Computed properties of Ta2PdAl3 (P63/mmc)

The starting structure is a calculated one from the Open Quantum Materials Database.

r2SCAN: meta-GGA DFT (our DFT code), gave the structure
HSE06: hybrid DFT (our DFT code), at the r2SCAN geometry
PBEsol: plane-wave DFT (our DFT code), relaxed for itself

Computing times, on virtual CPUs of a shared AMD EPYC server
Method | k-points | One run
r2SCAN (our DFT code) | 7×7×4 | 28 s on 1 CPU
r2SCAN (VASP) | 7×7×4 | not given
PBEsol (our DFT code) | 7×7×4 | 19 s on 1 CPU
MS-PBEl (VASP) | 7×7×4 | not given
r2SCAN+SOC (our DFT code) | 7×7×4 | 50 s on 2 CPUs
HSE06 (our DFT code) | 7×7×4 | 54 s on 6 CPUs
HISS (our DFT code) | 7×7×4 | 68 s on 6 CPUs
One run is the wall time to compute the 12-atom cell from scratch, at fixed geometry with those k-points, plus any analysis of its bands, orbitals and charges, which differs between methods.

HSE06 tends to make a metal's bands too wide and its moments too large, so a GGA is often nearer to measurement. The density of states is a broadened average over interpolated bands, and can be 20% or more from the value at the Fermi level itself.

The crystal is hexagonal (P63/mmc). Its primitive cell in extended XYZ format, in Å:
12
Lattice="5.1743 0 0 -2.5871 4.4811 0 0 0 7.9624" pbc="T T T"
Al 2.587 2.949 1.991
Al 0 1.532 5.972
Al -1.26 3.715 5.972
Al 3.847 0.766 1.991
Al 1.327 0.766 1.991
Al 1.26 3.715 5.972
Pd 0 0 0
Pd 0 0 3.981
Ta 0 2.987 0.563
Ta 2.587 1.494 7.4
Ta 2.587 1.494 4.544
Ta 0 2.987 3.418

Property | Method and value
Formation energy (eV/atom) | r2SCAN gives −0.579, PBEsol gives −0.525
Volume per atom (Å³) | r2SCAN gives 15.38, PBEsol gives 15.23
Bulk modulus (GPa) | PBEsol gives 179
Density of states within 0.4 eV of E_F (states/eV per atom) | r2SCAN gives 0.36, HSE06 gives 0.29, PBEsol gives 0.39
Shear modulus (GPa) | PBEsol gives 111
Debye temperature from elasticity (K) | PBEsol gives 444

It has no band gap in r2SCAN, and the states at the Fermi level are mainly Ta d. It has none in HSE06 or HISS either. The force field EAM disagrees on the shear modulus, giving 28 GPa.

At 0 K, PBEsol finds no imaginary vibration at the zone centre.